Relaxed structures: La2NiIn5Ga5

Biaxial strain was applied to La2NiIn5Ga5 in the (001) plane. Positive strain is tensile. The atoms and the rest of the lattice relaxed, so that the only stress is the imposed one.

La2NiIn5Ga5 (I-4m2), -1.6% biaxial strain in the (001) plane, relaxed in PBE:
{"group": "I-4m2", "cell": {"a": 4.537, "c": 29.532}, "sites": [["Ga", "2d", 0, 0.5, 0.75], ["Ga", "4f", 0, 0.5, 0.0425], ["Ga", "4f", 0, 0.5, 0.5424], ["In", "2c", 0, 0.5, 0.25], ["In", "4e", 0, 0, 0.0966], ["In", "4e", 0, 0, 0.1907], ["La", "4e", 0, 0, 0.3754], ["Ni", "2b", 0, 0, 0.5]]}

La2NiIn5Ga5 (I-4m2), -0.8% biaxial strain in the (001) plane, relaxed in PBE:
{"group": "I-4m2", "cell": {"a": 4.574, "c": 29.313}, "sites": [["Ga", "2d", 0, 0.5, 0.75], ["Ga", "4f", 0, 0.5, 0.0427], ["Ga", "4f", 0, 0.5, 0.5426], ["In", "2c", 0, 0.5, 0.25], ["In", "4e", 0, 0, 0.0964], ["In", "4e", 0, 0, 0.1911], ["La", "4e", 0, 0, 0.3753], ["Ni", "2b", 0, 0, 0.5]]}

La2NiIn5Ga5 (I-4m2), +0.8% biaxial strain in the (001) plane, relaxed in PBE:
{"group": "I-4m2", "cell": {"a": 4.648, "c": 28.965}, "sites": [["Ga", "2d", 0, 0.5, 0.75], ["Ga", "4f", 0, 0.5, 0.0431], ["Ga", "4f", 0, 0.5, 0.543], ["In", "2c", 0, 0.5, 0.25], ["In", "4e", 0, 0, 0.0959], ["In", "4e", 0, 0, 0.1916], ["La", "4e", 0, 0, 0.3753], ["Ni", "2b", 0, 0, 0.5]]}

La2NiIn5Ga5 (I-4m2), +1.6% biaxial strain in the (001) plane, relaxed in PBE:
{"group": "I-4m2", "cell": {"a": 4.685, "c": 28.771}, "sites": [["Ga", "2d", 0, 0.5, 0.75], ["Ga", "4f", 0, 0.5, 0.0433], ["Ga", "4f", 0, 0.5, 0.5432], ["In", "2c", 0, 0.5, 0.25], ["In", "4e", 0, 0, 0.0957], ["In", "4e", 0, 0, 0.192], ["La", "4e", 0, 0, 0.375], ["Ni", "2b", 0, 0, 0.5]]}

La2NiIn5Ga5 (I-4m2), +1.6% biaxial strain in the (001) plane, other dimensions held, relaxed in PBE:
{"group": "I-4m2", "cell": {"a": 4.685, "c": 29.142}, "sites": [["Ga", "2d", 0, 0.5, 0.75], ["Ga", "4f", 0, 0.5, 0.0429], ["Ga", "4f", 0, 0.5, 0.5428], ["In", "2c", 0, 0.5, 0.25], ["In", "4e", 0, 0, 0.0958], ["In", "4e", 0, 0, 0.1917], ["La", "4e", 0, 0, 0.3769], ["Ni", "2b", 0, 0, 0.5]]}
